Relaxed structures: Sn4C3Ge

Biaxial strain was applied to Sn4C3Ge in the (11-20) plane. Positive strain is tensile. Indices refer to the conventional cell of the ordered crystal (P3m1). The atoms and the rest of the lattice relaxed, so that the only stress is the imposed one.

Sn4C3Ge (P3m1), relaxed in PBEsol (GPAW):
{"group": "P3m1", "cell": {"a": 3.667, "c": 12.681}, "sites": [["C", "1a", 0, 0, 0.5007], ["C", "1b", "1/3", "2/3", 0.2732], ["C", "1c", "2/3", "1/3", 0.7272], ["Ge", "1a", 0, 0, 0.0106], ["Sn", "1a", 0, 0, 0.2206], ["Sn", "1a", 0, 0, 0.6732], ["Sn", "1b", "1/3", "2/3", 0.4472], ["Sn", "1c", "2/3", "1/3", 0.8993]]}

Sn4C3Ge (P3m1), -1.5% biaxial strain in the (11-20) plane, relaxed in PBEsol (GPAW):
{"group": "Cm", "cell": {"a": 6.256, "b": 3.729, "c": 12.493, "beta": 90.0}, "sites": [["C", "2a", 0.0001, 0, 0.5002], ["C", "2a", 0.1615, 0.5, 0.7278], ["C", "2a", 0.3381, 0, 0.2715], ["Ge", "2a", 0.0027, 0, 0.0097], ["Sn", "2a", 0.0011, 0, 0.2193], ["Sn", "2a", 0.1612, 0.5, 0.9017], ["Sn", "2a", 0.337, 0, 0.4472], ["Sn", "2a", 0.4984, 0.5, 0.6745]]}

Sn4C3Ge (P3m1), -0.75% biaxial strain in the (11-20) plane, relaxed in PBEsol (GPAW):
{"group": "Cm", "cell": {"a": 6.304, "b": 3.698, "c": 12.588, "beta": 90.0}, "sites": [["C", "2a", 0.164, 0.5, 0.7276], ["C", "2a", 0.3354, 0, 0.2723], ["C", "2a", 0.4999, 0.5, 0.5005], ["Ge", "2a", 0.002, 0, 0.0101], ["Sn", "2a", 0.0003, 0, 0.2198], ["Sn", "2a", 0.1644, 0.5, 0.9006], ["Sn", "2a", 0.3349, 0, 0.4472], ["Sn", "2a", 0.4991, 0.5, 0.6739]]}

Sn4C3Ge (P3m1), +0.75% biaxial strain in the (11-20) plane, relaxed in PBEsol (GPAW):
{"group": "Cm", "cell": {"a": 6.399, "b": 3.647, "c": 12.779, "beta": 90.0}, "sites": [["C", "2a", 0.1681, 0.5, 0.7261], ["C", "2a", 0.3317, 0, 0.273], ["C", "2a", 0.4999, 0.5, 0.499], ["Ge", "2a", 0.0011, 0, 0.9895], ["Sn", "2a", 0.0001, 0, 0.7791], ["Sn", "2a", 0.1678, 0.5, 0.5528], ["Sn", "2a", 0.3318, 0, 0.1015], ["Sn", "2a", 0.4995, 0.5, 0.3271]]}

Sn4C3Ge (P3m1), +1.5% biaxial strain in the (11-20) plane, relaxed in PBEsol (GPAW):
{"group": "Cm", "cell": {"a": 6.447, "b": 3.629, "c": 12.874, "beta": 90.0}, "sites": [["C", "2a", 0.1694, 0.5, 0.7254], ["C", "2a", 0.3305, 0, 0.2732], ["C", "2a", 0.5, 0.5, 0.4987], ["Ge", "2a", 0.0016, 0, 0.9898], ["Sn", "2a", 0.0002, 0, 0.7787], ["Sn", "2a", 0.1688, 0.5, 0.5527], ["Sn", "2a", 0.3301, 0, 0.1022], ["Sn", "2a", 0.4993, 0.5, 0.3275]]}

Sn4C3Ge (P3m1), +1.5% biaxial strain in the (11-20) plane, other dimensions held, relaxed in PBEsol (GPAW):
{"group": "Cm", "cell": {"a": 6.447, "b": 3.667, "c": 12.874, "beta": 90.0}, "sites": [["C", "2a", 0.1683, 0.5, 0.7255], ["C", "2a", 0.3314, 0, 0.2732], ["C", "2a", 0.4999, 0.5, 0.4987], ["Ge", "2a", 0.0012, 0, 0.9902], ["Sn", "2a", 0.0003, 0, 0.7784], ["Sn", "2a", 0.1679, 0.5, 0.5525], ["Sn", "2a", 0.3316, 0, 0.102], ["Sn", "2a", 0.4994, 0.5, 0.3274]]}
